Relaxed structures: TiBiFe2O6

Hydrostatic pressure was applied to TiBiFe2O6. The atoms and the lattice relaxed at each pressure.

TiBiFe2O6 (R3), spin-polarized, relaxed in PBE (VASP):
{"group": "R3", "cell": {"a": 5.335, "c": 14.358}, "sites": [["Bi", "3a", 0, 0, 0.0002], ["Fe", "3a", 0, 0, 0.2164], ["Fe", "3a", 0, 0, 0.7213], ["O", "9b", 0.0058, 0.6724, 0.1222], ["O", "9b", 0.0845, 0.3625, 0.2792], ["Ti", "3a", 0, 0, 0.5118]]}

TiBiFe2O6 (R3), at 3 GPa, spin-polarized, relaxed in PBE (VASP):
{"group": "R3", "cell": {"a": 5.31, "c": 14.192}, "sites": [["Bi", "3a", 0, 0, 0.0015], ["Fe", "3a", 0, 0, 0.2782], ["Fe", "3a", 0, 0, 0.7846], ["O", "9b", 0.0067, 0.6708, 0.5444], ["O", "9b", 0.0287, 0.4204, 0.0535], ["Ti", "3a", 0, 0, 0.4882]]}

TiBiFe2O6 (R3), at 6 GPa, spin-polarized, relaxed in PBE (VASP):
{"group": "R3", "cell": {"a": 5.288, "c": 14.037}, "sites": [["Bi", "3a", 0, 0, 0.0031], ["Fe", "3a", 0, 0, 0.2777], ["Fe", "3a", 0, 0, 0.7855], ["O", "9b", 0.0071, 0.6695, 0.5444], ["O", "9b", 0.0282, 0.4222, 0.0529], ["Ti", "3a", 0, 0, 0.4882]]}

TiBiFe2O6 (R3), at 9 GPa, spin-polarized, relaxed in PBE (VASP):
{"group": "R3", "cell": {"a": 5.269, "c": 13.882}, "sites": [["Bi", "3a", 0, 0, 0.9952], ["Fe", "3a", 0, 0, 0.2138], ["Fe", "3a", 0, 0, 0.7229], ["O", "9b", 0.0016, 0.6744, 0.1223], ["O", "9b", 0.0908, 0.3609, 0.2811], ["Ti", "3a", 0, 0, 0.5117]]}

TiBiFe2O6 (R3), at 12 GPa, spin-polarized, relaxed in PBE (VASP):
{"group": "R3", "cell": {"a": 5.253, "c": 13.71}, "sites": [["Bi", "3a", 0, 0, 0.9931], ["Fe", "3a", 0, 0, 0.2129], ["Fe", "3a", 0, 0, 0.7236], ["O", "9b", 0.0004, 0.6749, 0.1224], ["O", "9b", 0.0927, 0.3601, 0.2818], ["Ti", "3a", 0, 0, 0.5117]]}
